Relaxed structures: HfGeZr2S8

One point defect at a time was put into HfGeZr2S8: S vacancy (3-fold site); S vacancy (4-fold site); Zr vacancy. The perfect cell has 24 atoms. Its lattice was held, and the atoms relaxed.

A neutral S vacancy (3-fold site) in HfGeZr2S8 (P-42m), 24-atom cell, relaxed in PBE (VASP):
23
Lattice="0 6.2298 6.1803 0 -6.2298 6.1803 6.2298 0 6.1803" pbc="T T T"
S 1.852 1.852 4.287
S 1.21 -1.379 4.832
Hf 2.964 2.964 6.199
Hf 3.094 -3.135 6.404
S 1.35 -4.88 7.518
S 1.257 1.257 7.493
S 4.819 -1.411 7.734
S 4.291 1.81 8.015
S 1.81 4.291 8.015
S 1.717 -1.93 8.098
Zr 3.03 -0.081 9.106
Zr 6.072 2.941 9.244
Zr 2.941 6.072 9.244
S 1.856 1.856 10.495
S 4.42 4.42 10.648
S 4.851 1.21 11.012
S 5.039 -3.886 11.206
S 2.344 -1.191 11.206
Ge 0.329 0.329 11.827
Ge 6.138 -0.092 12.342
S 4.817 -1.412 13.673
S 4.3 1.717 14.278
Zr 6.149 3.03 15.286

A neutral S vacancy (4-fold site) in HfGeZr2S8 (P-42m), 24-atom cell, relaxed in PBE (VASP):
23
Lattice="0 6.2298 6.1803 0 -6.2298 6.1803 6.2298 0 6.1803" pbc="T T T"
S 2.035 1.828 4.392
S 1.34 -1.34 4.876
Ge 0.007 -0.007 6.198
Hf 3.014 3.216 6.233
S 1.32 -4.895 7.491
S 4.895 -1.32 7.491
S 1.335 1.312 7.538
S 4.336 1.894 7.95
S 1.914 -1.914 8.049
S 1.801 4.429 7.959
Zr 0.066 3.201 9.187
Zr 3.029 6.164 9.187
Zr 0.11 -3.162 9.307
Zr 3.162 -0.11 9.307
S 1.854 1.899 10.505
S 4.331 4.375 10.505
S 4.402 -2.035 10.572
S 1.318 -1.318 11.021
S 4.923 1.307 11.059
Ge 5.948 -5.948 12.081
Hf 3.171 3.059 12.468
S 4.918 -1.335 13.718
S 4.391 1.839 14.362

A neutral Zr vacancy in HfGeZr2S8 (P-42m), 24-atom cell, relaxed in PBE (VASP):
{"group": "F222", "cell": {"a": 12.361, "b": 12.46, "c": 12.46}, "sites": [["Ge", "8g", 0, 0, 0.2333], ["Hf", "8f", 0, 0.2471, 0.5], ["S", "16k", 0.1052, 0.1053, 0.8666], ["S", "16k", 0.1056, 0.1049, 0.3446], ["S", "16k", 0.1451, 0.1475, 0.5963], ["S", "16k", 0.1538, 0.1552, 0.0962], ["Zr", "4c", 0.25, 0.25, 0.25], ["Zr", "8e", 0.2447, 0, 0.5]]}
